Relaxed structures: Mg3Cd

Films of Mg3Cd with (10-11) faces were cut to different thicknesses. Each has the bulk's composition, and bare surfaces. The in-plane lattice was held at the bulk's, and all atoms relaxed.

Mg3Cd (P63/mmc), relaxed in PBEsol (VASP):
{"group": "P6_3/mmc", "cell": {"a": 6.243, "c": 5.006}, "sites": [["Cd", "2c", "1/3", "2/3", 0.25], ["Mg", "6h", 0.1684, 0.3367, 0.75]]}

The (10-11) surface of Mg3Cd (P63/mmc), 3.7 Å film, relaxed in PBEsol (VASP):
8
Lattice="6.2429 0 0 -3.1215 7.3678 0 0 0 16.0651" pbc="T T F"
Mg 3.121 7.107 6.458
Cd 0 7.108 6.65
Mg 1.561 1.941 8.031
Mg 4.682 1.941 8.031
Mg -1.561 4.908 8.034
Mg 1.561 4.908 8.034
Cd 3.121 7.109 9.415
Mg 0 7.11 9.607

The (10-11) surface of Mg3Cd (P63/mmc), 7.4 Å film, relaxed in PBEsol (VASP):
16
Lattice="6.2429 0 0 -3.1215 7.3678 0 0 0 19.7432" pbc="T T F"
Mg 3.121 6.879 6.478
Cd 0 6.913 6.682
Mg 1.554 1.829 7.66
Mg 4.688 1.829 7.66
Mg -1.565 4.96 8.246
Mg 1.565 4.96 8.246
Mg 0 7.321 9.681
Cd 3.121 7.258 9.729
Cd 3.121 3.016 10.014
Mg 0 2.953 10.062
Mg -1.565 5.313 11.497
Mg 1.565 5.313 11.497
Mg 1.567 1.077 12.084
Mg 4.676 1.077 12.084
Cd 0 3.361 13.061
Mg 3.121 3.394 13.266

The (10-11) surface of Mg3Cd (P63/mmc), 11.0 Å film, relaxed in PBEsol (VASP):
24
Lattice="6.2429 0 0 -3.1215 7.3678 0 0 0 23.4214" pbc="T T F"
Mg 3.121 6.847 6.407
Cd 0 6.899 6.614
Mg 1.556 1.808 7.677
Mg 4.687 1.808 7.677
Mg -1.565 4.93 8.244
Mg 1.565 4.93 8.244
Mg 0 7.282 9.623
Cd 3.121 7.262 9.623
Mg 0 2.939 10.124
Cd 3.121 2.979 10.1
Mg -1.58 5.276 11.41
Mg 1.58 5.276 11.41
Mg 1.542 1.055 12.011
Mg 4.701 1.055 12.011
Cd 0 3.352 13.321
Mg 3.121 3.391 13.297
Mg 0 6.416 13.798
Cd 3.121 6.436 13.799
Mg 1.557 1.4 15.177
Mg 4.686 1.4 15.177
Mg -1.565 4.522 15.744
Mg 1.565 4.522 15.744
Cd 0 6.799 16.807
Mg 3.121 6.851 17.014
